Orthorhombic InAl2P2As from first principles

This crystal was modelled from GaAl2P2As (Imm2; itself made from AlP by substitution) by replacing Ga by In.

VASP relaxed the cell in PBEsol, with PBE PAW potentials (Al, P, As, In_d), a 520 eV cutoff, Gaussian smearing of 0.02 eV. That geometry also served for the hybrid HSE06@PBE (GPAW). A copy was also relaxed with the machine-learned potential PET-MAD-S 1.6.

Computing times, on virtual CPUs of a shared server
Method | k-points | One run
PBEsol (VASP) | 6×6×6 | not given
r2SCAN+D3(BJ) (GPAW) | 6×6×6 | 9 min on 4 CPUs
HSE06@PBE (GPAW) | 3×3×3 | 83 s on 2 CPUs
PET-MAD-S 1.6 | n/a | under 1 s on 1 CPU
One run is the wall time to compute the 6-atom cell from scratch, at fixed geometry with those k-points, plus any analysis of its bands, orbitals and charges, which differs between methods.

The HSE06@PBE k-mesh misses a band edge, which was reached by a step of 0.49 eV along the PBEsol bands. The formation energy's elemental references include orthorhombic P.

The crystal is orthorhombic (Imm2). Its primitive cell in POSCAR format:
InAl2P2As
1.0
0 -4.0197 0
-4.0033 0 0
2.0017 -2.0099 -8.4952
Al P In As
2 2 1 1
Direct
0.0039 0.9961 0.9921
0.6588 0.3412 0.6823
0.9278 0.5722 0.1444
0.5811 0.9189 0.8378
0.3375 0.6625 0.325
0.2408 0.2592 0.5183

In has 2 As at 2.59 and 2 P at 2.53 Å.

Property | Method and value
Band gap (eV) | PBEsol gives 1.26, HSE06@PBE gives 2.04
Formation energy (eV/atom) | PBEsol gives −0.403, PET-MAD-S 1.6 gives −0.572
Volume per atom (Å³) | PBEsol gives 22.78, PET-MAD-S 1.6 gives 22.95
Bulk modulus (GPa) | PET-MAD-S 1.6 gives 71
Harmonic-mean electron mass (m_e) | PBEsol gives 0.334
Harmonic-mean hole mass (m_e) | PBEsol gives 0.25

In PBEsol the gap is indirect; the valence edge is mainly As p and P p.

At 0 K, PBEsol finds no imaginary vibration at the zone centre.